Relaxed structures: Hf4C3N

In Hf4C3N, every Hf atom was replaced by Ti or Zr. Each began in the structure of Hf4C3N, and the atoms and the lattice relaxed within its symmetry.

Hf4C3N (Pm-3m), relaxed in PW91 (Quantum ESPRESSO):
{"group": "Pm-3m", "cell": {"a": 4.624}, "sites": [["C", "3d", 0, 0, 0.5], ["Hf", "1a", 0, 0, 0], ["Hf", "3c", 0, 0.5, 0.5], ["N", "1b", 0.5, 0.5, 0.5]]}

Ti4C3N (Pm-3m), relaxed in PW91 (Quantum ESPRESSO):
{"group": "Pm-3m", "cell": {"a": 4.309}, "sites": [["C", "3d", 0, 0, 0.5], ["N", "1b", 0.5, 0.5, 0.5], ["Ti", "1a", 0, 0, 0], ["Ti", "3c", 0, 0.5, 0.5]]}
